Relaxed structures: Rb2NaMnO4

Films of Rb2NaMnO4 with (010) faces were cut to different thicknesses. Each has the bulk's composition, and bare surfaces. The in-plane lattice was held at the bulk's, and all atoms relaxed.

Rb2NaMnO4 (P21/m), spin-polarized, relaxed in HSE06:
{"group": "P2_1/m", "cell": {"a": 5.979, "b": 6.011, "c": 7.881, "beta": 92.77}, "sites": [["Mn", "2e", 0.1966, 0.25, 0.7457], ["Na", "2e", 0.3811, 0.75, 0.0325], ["O", "2e", 0.0685, 0.75, 0.1912], ["O", "2e", 0.2033, 0.25, 0.5341], ["O", "4f", 0.3314, 0.0252, 0.828], ["Rb", "2e", 0.1219, 0.25, 0.1742], ["Rb", "2e", 0.3043, 0.75, 0.5152]]}

Rb2NaMnO4 (P21/m), spin-polarized, relaxed in PBEsol:
{"group": "P2_1/m", "cell": {"a": 5.947, "b": 5.947, "c": 7.797, "beta": 92.74}, "sites": [["Mn", "2e", 0.1929, 0.25, 0.7423], ["Na", "2e", 0.3866, 0.75, 0.0348], ["O", "2e", 0.0751, 0.75, 0.1934], ["O", "2e", 0.201, 0.25, 0.5271], ["O", "4f", 0.3285, 0.0213, 0.8272], ["Rb", "2e", 0.1137, 0.25, 0.1712], ["Rb", "2e", 0.3067, 0.75, 0.5162]]}

The (010) surface of Rb2NaMnO4 (P21/m), 5.9 Å film, spin-polarized, relaxed in HSE06:
16
Lattice="7.8823 -0.0001 0 -0.2871 5.9724 0 0 0 18.6939" pbc="T T F"
O 0.885 3.658 7.013
Rb 6.153 4.819 7.509
Rb 3.548 1.661 7.925
O 3.358 4.662 7.869
Mn 1.725 4.49 8.181
Na 0.197 1.912 8.261
O 1.295 0.007 8.489
O 6.042 2.452 9.096
O 1.553 3.52 9.597
O 6.3 5.965 10.205
Na 7.398 4.061 10.433
Mn 5.87 1.482 10.513
O 4.237 1.31 10.825
Rb 4.047 4.312 10.769
Rb 1.442 1.153 11.185
O 6.71 2.315 11.681

The (010) surface of Rb2NaMnO4 (P21/m), 5.9 Å film, spin-polarized, relaxed in PBEsol:
16
Lattice="7.7965 -0.0001 0 -0.2841 5.9407 0 0 0 18.6939" pbc="T T F"
O 0.834 3.522 7.02
Rb 6.089 4.726 7.429
O 3.335 4.591 7.828
Rb 3.474 1.574 8.022
Mn 1.707 4.354 8.18
Na 0.129 1.791 8.356
O 0.953 5.812 8.597
O 5.914 2.594 9.106
O 1.599 3.346 9.588
O 6.559 0.128 10.097
Na 7.384 4.15 10.338
Mn 5.805 1.586 10.514
Rb 4.038 4.367 10.672
O 4.177 1.349 10.866
Rb 1.423 1.214 11.265
O 6.678 2.419 11.673

The (010) surface of Rb2NaMnO4 (P21/m), 5.9 Å film, spin-polarized, relaxed in r2SCAN:
16
Lattice="7.8678 0.024 0 -0.2683 5.8927 0 0 0 18.6939" pbc="T T F"
O 0.864 3.499 7.015
Rb 6.151 4.757 7.424
O 3.362 4.558 7.834
Rb 3.522 1.583 7.98
Mn 1.73 4.331 8.179
Na 0.147 1.796 8.358
O 0.982 5.793 8.576
O 5.996 2.584 9.103
O 1.603 3.333 9.59
O 6.618 0.123 10.118
Na 7.453 4.121 10.336
Mn 5.869 1.585 10.515
Rb 4.077 4.333 10.714
O 4.238 1.359 10.86
Rb 1.449 1.16 11.27
O 6.735 2.418 11.679

The (010) surface of Rb2NaMnO4 (P21/m), 8.9 Å film, spin-polarized, relaxed in HSE06:
24
Lattice="7.8823 -0.0001 0 -0.2871 5.9724 0 0 0 21.6675" pbc="T T F"
O 0.968 3.899 6.692
O 3.435 4.83 7.741
Rb 3.675 1.83 7.853
Mn 1.763 4.711 7.894
Rb 6.254 5.02 7.929
Na 0.294 2.183 7.99
O 1.341 0.255 8.154
O 1.455 3.747 9.272
O 6.375 2.262 9.454
Rb 1.455 1.046 10.834
O 4.212 1.305 10.834
Mn 5.871 1.404 10.834
Na 7.662 3.909 10.834
Rb 3.741 4.304 10.834
O 6.262 5.835 10.834
O 6.375 2.262 12.213
O 1.455 3.747 12.396
O 1.341 0.255 13.513
Na 0.294 2.183 13.678
Rb 6.254 5.02 13.738
Rb 3.675 1.83 13.814
Mn 1.763 4.711 13.774
O 3.435 4.83 13.926
O 0.968 3.899 14.975

The (010) surface of Rb2NaMnO4 (P21/m), 8.9 Å film, spin-polarized, relaxed in PBEsol:
24
Lattice="7.7965 -0.0001 0 -0.2841 5.9407 0 0 0 21.6675" pbc="T T F"
O 0.966 3.888 6.694
O 3.441 4.817 7.792
Mn 1.759 4.675 7.927
Rb 3.632 1.816 7.953
Na 0.277 2.163 7.96
Rb 6.19 4.986 7.985
O 1.315 0.246 8.223
O 1.46 3.663 9.288
O 6.287 2.276 9.443
Rb 1.402 1.107 10.834
O 4.12 1.297 10.834
Mn 5.792 1.409 10.834
Na 7.584 3.898 10.834
Rb 3.698 4.301 10.834
O 6.197 5.8 10.834
O 6.287 2.276 12.224
O 1.46 3.663 12.38
O 1.315 0.246 13.445
Rb 3.632 1.816 13.715
Na 0.277 2.163 13.707
Mn 1.759 4.675 13.74
Rb 6.19 4.986 13.683
O 3.441 4.817 13.875
O 0.966 3.888 14.974

The (010) surface of Rb2NaMnO4 (P21/m), 8.9 Å film, spin-polarized, relaxed in r2SCAN:
24
Lattice="7.8678 0.024 0 -0.2683 5.8927 0 0 0 21.6675" pbc="T T F"
O 1.025 3.831 6.677
O 3.469 4.789 7.798
Rb 3.665 1.826 7.885
Mn 1.784 4.646 7.911
Na 0.274 2.162 7.973
Rb 6.254 4.979 7.977
O 1.317 0.264 8.169
O 1.458 3.664 9.286
O 6.359 2.278 9.445
Rb 1.446 1.055 10.834
O 4.191 1.295 10.834
Mn 5.859 1.411 10.834
Na 7.659 3.876 10.834
Rb 3.752 4.253 10.834
O 6.285 5.759 10.834
O 6.359 2.278 12.222
O 1.458 3.664 12.382
O 1.317 0.264 13.498
Na 0.274 2.162 13.694
Rb 6.254 4.979 13.691
Rb 3.665 1.826 13.783
Mn 1.784 4.646 13.756
O 3.469 4.789 13.869
O 1.025 3.831 14.991

The (010) surface of Rb2NaMnO4 (P21/m), 11.9 Å film, spin-polarized, relaxed in HSE06:
32
Lattice="7.8823 -0.0001 0 -0.2871 5.9724 0 0 0 24.6411" pbc="T T F"
O 0.822 3.513 6.829
O 3.297 4.451 7.815
Rb 6.109 4.594 7.797
Rb 3.529 1.441 7.931
Mn 1.646 4.276 8.047
Na 0.211 1.723 8.066
O 0.925 5.754 8.427
O 6.15 1.96 9.198
O 1.439 3.223 9.389
Mn 5.809 1.134 10.636
O 6.132 5.537 10.59
Na 7.574 3.71 10.77
O 4.158 1.105 10.865
Rb 3.65 4.099 10.864
Rb 1.377 0.795 11.078
O 6.552 1.945 11.921
O 1.044 4.027 12.72
Rb 6.218 5.178 13.563
Rb 3.945 1.873 13.777
O 3.437 4.868 13.776
Na 0.021 2.262 13.871
Mn 1.786 4.838 14.005
O 1.464 0.435 14.051
O 6.156 2.75 15.252
O 1.445 4.012 15.444
O 6.67 0.218 16.214
Mn 5.949 1.697 16.594
Na 7.385 4.249 16.575
Rb 4.066 4.531 16.71
Rb 1.486 1.378 16.844
O 4.298 1.521 16.826
O 6.773 2.459 17.812

The (010) surface of Rb2NaMnO4 (P21/m), 11.9 Å film, spin-polarized, relaxed in PBEsol:
32
Lattice="7.7965 -0.0001 0 -0.2841 5.9407 0 0 0 24.6411" pbc="T T F"
O 0.763 3.464 6.873
O 3.272 4.413 7.846
Rb 6.023 4.534 7.834
Rb 3.467 1.39 8.048
Na 0.181 1.654 8.104
Mn 1.619 4.198 8.103
O 0.877 5.656 8.563
O 6.057 2.025 9.242
O 1.464 3.088 9.419
O 6.066 5.519 10.585
Mn 5.723 1.15 10.669
Na 7.493 3.686 10.735
O 4.06 1.095 10.898
Rb 3.604 4.087 10.881
Rb 1.332 0.807 11.138
O 6.46 1.95 11.979
O 1.053 3.991 12.662
Rb 6.18 5.134 13.503
O 3.452 4.845 13.743
Rb 3.908 1.853 13.76
Na 0.02 2.255 13.906
Mn 1.79 4.791 13.972
O 1.446 0.422 14.056
O 6.048 2.853 15.222
O 1.456 3.916 15.399
O 6.636 0.285 16.078
Mn 5.894 1.743 16.538
Na 7.332 4.286 16.537
Rb 4.045 4.551 16.593
Rb 1.489 1.407 16.807
O 4.241 1.527 16.796
O 6.749 2.476 17.769

The (010) surface of Rb2NaMnO4 (P21/m), 11.9 Å film, spin-polarized, relaxed in r2SCAN:
32
Lattice="7.8678 0.024 0 -0.2683 5.8927 0 0 0 24.6411" pbc="T T F"
O 0.815 3.454 6.839
O 3.308 4.403 7.836
Rb 6.098 4.569 7.809
Rb 3.514 1.424 7.978
Na 0.186 1.687 8.089
Mn 1.649 4.201 8.075
O 0.91 5.666 8.501
O 6.137 2.045 9.236
O 1.466 3.114 9.404
O 6.164 5.502 10.586
Mn 5.794 1.174 10.663
Na 7.577 3.69 10.744
O 4.132 1.104 10.879
Rb 3.669 4.057 10.867
Rb 1.369 0.815 11.122
O 6.513 1.984 11.975
O 1.087 3.932 12.666
Rb 6.23 5.102 13.519
Rb 3.93 1.86 13.774
O 3.468 4.813 13.762
Na 0.023 2.226 13.897
Mn 1.805 4.742 13.979
O 1.435 0.414 14.056
O 6.133 2.802 15.237
O 1.463 3.872 15.405
O 6.689 0.251 16.14
Mn 5.95 1.716 16.566
Na 7.413 4.23 16.552
Rb 4.085 4.493 16.663
Rb 1.502 1.348 16.832
O 4.291 1.513 16.805
O 6.785 2.462 17.802

The (010) surface of Rb2NaMnO4 (P21/m), 14.9 Å film, spin-polarized, relaxed in HSE06:
40
Lattice="7.8823 -0.0001 0 -0.2871 5.9724 0 0 0 27.6148" pbc="T T F"
O 0.883 3.744 6.753
O 3.362 4.689 7.751
Rb 6.174 4.838 7.793
Rb 3.597 1.678 7.91
Na 0.257 1.973 8.012
Mn 1.705 4.516 7.966
O 1.264 0.027 8.321
O 6.253 2.224 9.283
O 1.488 3.474 9.309
O 6.208 5.78 10.646
Mn 5.868 1.365 10.696
Na 7.597 3.91 10.719
Rb 3.722 4.294 10.823
O 4.212 1.314 10.865
Rb 1.42 1.025 10.969
O 6.549 2.18 12.019
O 1.201 4.228 12.466
O 1.58 0.637 13.807
Rb 4.1 1.992 13.807
Na 0.184 2.507 13.807
O 3.516 4.932 13.807
Mn 1.845 5.012 13.807
Rb 6.339 5.456 13.807
O 1.201 4.228 15.149
O 6.549 2.18 15.596
Rb 1.42 1.025 16.646
O 4.212 1.314 16.75
Rb 3.722 4.294 16.791
Mn 5.868 1.365 16.919
Na 7.597 3.91 16.895
O 6.208 5.78 16.969
O 6.253 2.224 18.331
O 1.488 3.474 18.305
O 1.264 0.027 19.293
Na 0.257 1.973 19.603
Mn 1.705 4.516 19.649
Rb 3.597 1.678 19.705
Rb 6.174 4.838 19.822
O 3.362 4.689 19.864
O 0.883 3.744 20.862

The (010) surface of Rb2NaMnO4 (P21/m), 14.9 Å film, spin-polarized, relaxed in PBEsol:
40
Lattice="7.7965 -0.0001 0 -0.2841 5.9407 0 0 0 27.6148" pbc="T T F"
O 0.838 3.71 6.808
O 3.347 4.655 7.807
Rb 6.095 4.782 7.856
Rb 3.548 1.636 8.041
Na 0.235 1.921 8.048
Mn 1.685 4.453 8.038
O 0.941 5.924 8.456
O 6.156 2.246 9.309
O 1.506 3.361 9.36
Mn 5.791 1.37 10.732
Na 7.526 3.899 10.728
O 6.141 5.746 10.669
O 4.125 1.312 10.922
Rb 3.686 4.289 10.86
Rb 1.385 1.04 11.022
O 6.489 2.189 12.059
O 1.203 4.25 12.455
O 1.592 0.698 13.807
Rb 4.079 2.012 13.807
Na 0.205 2.55 13.807
O 3.542 4.939 13.807
Mn 1.861 5.03 13.807
Rb 6.301 5.482 13.807
O 1.203 4.25 15.16
O 6.489 2.189 15.555
Rb 1.385 1.04 16.592
O 4.125 1.312 16.692
Rb 3.686 4.289 16.755
Mn 5.791 1.37 16.882
Na 7.526 3.899 16.887
O 6.141 5.746 16.945
O 6.156 2.246 18.306
O 1.506 3.361 18.255
O 0.941 5.924 19.159
Rb 3.548 1.636 19.573
Na 0.235 1.921 19.567
Mn 1.685 4.453 19.577
O 3.347 4.655 19.808
Rb 6.095 4.782 19.759
O 0.838 3.71 20.807

The (010) surface of Rb2NaMnO4 (P21/m), 14.9 Å film, spin-polarized, relaxed in r2SCAN:
40
Lattice="7.8678 0.024 0 -0.2683 5.8927 0 0 0 27.6148" pbc="T T F"
O 0.888 3.704 6.764
O 3.383 4.644 7.782
Rb 6.172 4.815 7.823
Rb 3.597 1.671 7.958
Na 0.24 1.957 8.025
Mn 1.716 4.46 7.996
O 1.247 0.048 8.378
O 6.241 2.245 9.303
O 1.505 3.395 9.334
Mn 5.86 1.369 10.721
Na 7.603 3.873 10.727
O 6.232 5.701 10.663
Rb 3.739 4.242 10.841
O 4.194 1.298 10.891
Rb 1.416 1.026 10.996
O 6.537 2.189 12.055
O 1.227 4.142 12.455
O 1.565 0.644 13.807
Rb 4.092 1.979 13.807
Na 0.186 2.475 13.807
Mn 1.865 4.936 13.807
O 3.548 4.881 13.807
Rb 6.352 5.387 13.807
O 1.227 4.142 15.16
O 6.537 2.189 15.56
Rb 1.416 1.026 16.618
O 4.194 1.298 16.723
Rb 3.739 4.242 16.774
Mn 5.86 1.369 16.894
Na 7.603 3.873 16.888
O 6.232 5.701 16.952
O 6.241 2.245 18.312
O 1.505 3.395 18.281
O 1.247 0.048 19.237
Na 0.24 1.957 19.59
Mn 1.716 4.46 19.619
Rb 3.597 1.671 19.656
O 3.383 4.644 19.833
Rb 6.172 4.815 19.792
O 0.888 3.704 20.851
